Computed properties of Sb4Al2P3As3 (P3m1)

This crystal was modelled from In4Al2P3As3 (P3m1; itself made from InP by substitution) by replacing In by Sb.

We optimised the atoms and lattice with plane-wave PBE in VASP, keeping the symmetry. We then ran the hybrid PBEsol0 (VASP) on the result. For comparison we relaxed it with the machine-learned potential SevenNet-l3i5.

Computing times, on virtual CPUs of a shared server
Method | k-points | One run
PBE (VASP) | 7×7×1 | 2 min on 1 CPU
PBEsol0 (VASP) | 4×4×1 | 5.8 min on 2 CPUs
SevenNet-l3i5 | n/a | under 1 s on 1 CPU
One run is the wall time to compute the 12-atom cell from scratch, at fixed geometry with those k-points, plus any analysis of its bands, orbitals and charges, which differs between methods.

The cell's proportions changed by 48% as it relaxed. A machine-learned potential finds that this structure, once disturbed, distorts and gains at least 48 meV per atom. The formation energy's elemental references include orthorhombic P.

The crystal is trigonal, P3m1 (No. 156), with a = 3.897 Å, c = 28.620 Å. Its sites are Al 1b (1/3, 2/3, 0.0059), 1c (2/3, 1/3, 0.5081); P 1b (1/3, 2/3, 0.0949), 1c (2/3, 1/3, 0.9861), 1b (1/3, 2/3, 0.7981); As 1c (2/3, 1/3, 0.2889), 1c (2/3, 1/3, 0.6011), 1b (1/3, 2/3, 0.4816); Sb 1c (2/3, 1/3, 0.1432), 1b (1/3, 2/3, 0.3416), 1c (2/3, 1/3, 0.8467), 1b (1/3, 2/3, 0.6538).

At 0 K, PBE finds a vibration that is very soft or unstable.

Property | Method and value
Band gap (eV) | PBE gives 0.02, PBEsol0 gives 1.00
Formation energy (eV/atom) | PBE gives −0.003, SevenNet-l3i5 gives −0.069
Volume per atom (Å³) | PBE gives 31.37, SevenNet-l3i5 gives 29.86
Highest TO phonon at Γ (cm⁻¹) | PBE gives 475, SevenNet-l3i5 gives 429